Computed properties of Mg2ScSbO6 (R3)

The starting structure is a calculated one from the Alexandria database (agm004951933).

We optimised the atoms and lattice with plane-wave r2SCAN in VASP, keeping the symmetry. For comparison we relaxed it with the hybrid HSE06 (VASP) and PBEsol (VASP).

Computing times, on virtual CPUs of a shared Intel Xeon server
Method | k-points | One run
r2SCAN (VASP) | 6×6×6 | 3.3 min on 1 CPU
PBEsol (VASP) | 6×6×6 | 99 s on 1 CPU
LAK (VASP) | 6×6×6 | 3.8 min on 2 CPUs
DD-PBE0 (VASP) | 3×3×3 | 4.9 min on 4 CPUs
HSE06 (VASP) | 3×3×3 | 3.5 min on 16 CPUs
One run is the wall time to compute the 10-atom cell from scratch, at fixed geometry with those k-points, plus any analysis of its bands, orbitals and charges, which differs between methods. One run of DD-PBE0 (VASP) leaves out the run for its permittivity. Semilocal runs correct the energies, forces and stresses of HSE06 (VASP) for a coarse k-mesh, and a single run's time leaves them out.

Spin-orbit coupling is left out of the properties listed below, though the crystal holds Sb. The HSE06 k-mesh is coarse, which can put its gap about 0.05 eV off.

Band gap (eV): r2SCAN gives 4.56, HSE06 gives 5.72, PBEsol gives 3.71
Formation energy (eV/atom): r2SCAN gives −2.812, HSE06 gives −2.646, PBEsol gives −2.625
Volume per atom (Å³): r2SCAN gives 10.97, HSE06 gives 10.96, PBEsol gives 11.01
Mean static permittivity: PBEsol gives 12.8
Bulk modulus (GPa): r2SCAN gives 174, PBEsol gives 167
Harmonic-mean electron mass (m_e): r2SCAN gives 0.511, HSE06 gives 0.472, PBEsol gives 0.474

In r2SCAN the gap is indirect; the valence edge is mainly O p; the conduction edge is mainly O p, Sb s and O s.

At 0 K, PBEsol finds no imaginary vibration at the zone centre.

data_Mg2ScSbO6
_symmetry_space_group_name_H-M 'R3'
_symmetry_Int_Tables_number 146
_cell_length_a 5.204
_cell_length_b 5.204
_cell_length_c 14.037
_cell_angle_alpha 90
_cell_angle_beta 90
_cell_angle_gamma 120
loop_
_atom_site_label
_atom_site_fract_x
_atom_site_fract_y
_atom_site_fract_z
O1 0.3199 0.0195 0.1037
O2 0.3312 0.3714 0.275
Mg1 0 0 0.0004
Mg2 0 0 0.4955
Sc1 0 0 0.21
Sb1 0 0 0.7024

Mg has 6 O at 2.03 to 2.20 Å; Sc has 6 O at 2.05 to 2.20 Å; Sb has 6 O at 1.97 to 2.02 Å.